Computed properties of Mg2HgSe2S (Cmc21)

This crystal was built from CdS (P63mc) by replacing 66.7% of the S by Se in an ordered pattern, then replacing 66.7% of the Cd by Mg in an ordered pattern, then replacing Cd by Hg.

r2SCAN: meta-GGA DFT (VASP), gave the structure
HSE06@PBE: hybrid DFT (GPAW), at the r2SCAN geometry
PBEsol: plane-wave DFT (GPAW), relaxed for itself

Computing times, on virtual CPUs of a shared AMD EPYC server
Method | k-points | One run
r2SCAN (VASP) | 4×4×4 | not given
r2SCAN (GPAW) | 4×4×4 | 6.3 min on 8 CPUs
PBEsol (GPAW) | 4×4×4 | 3.4 min on 4 CPUs
MS2 (VASP) | 4×4×4 | not given
HSE06@PBE (GPAW) | 2×2×2 | 90 s on 4 CPUs
One run is the wall time to compute the 12-atom cell from scratch, at fixed geometry with those k-points, plus any analysis of its bands, orbitals and charges, which differs between methods.

Spin-orbit coupling is left out of the properties listed below, though the crystal holds Hg. The formation energy's elemental references include the S8 molecule.

Property | Method and value
Band gap (eV) | r2SCAN gives 2.04, HSE06@PBE gives 2.48, PBEsol gives 1.53
Formation energy (eV/atom) | r2SCAN gives −1.078, PBEsol gives −0.915
Volume per atom (Å³) | r2SCAN gives 26.05, PBEsol gives 25.83
Harmonic-mean electron mass (m_e) | r2SCAN gives 0.218, PBEsol gives 0.170
Harmonic-mean hole mass (m_e) | r2SCAN gives 0.51, PBEsol gives 0.42

In r2SCAN the gap is direct; the valence edge is mainly Se p and S p.

At 0 K, the machine-learned potential PET-OMAD-S finds no imaginary vibration in a supercell of 24 atoms.

Orthorhombic, Cmc21 (No. 36), with a = 12.555 Å, b = 7.265 Å, c = 6.854 Å
S 4a (0, 0.172, 0.389)
Se 8b (0.3289, 0.160, 0.370)
Hg 4a (0, 0.165, 0.012)
Mg 8b (0.1624, 0.327, 0.495)

Mg has 1 S at 2.44 and 3 Se at 2.57 Å; Hg has 2 S at 2.58 to 2.59 and 2 Se at 2.68 Å.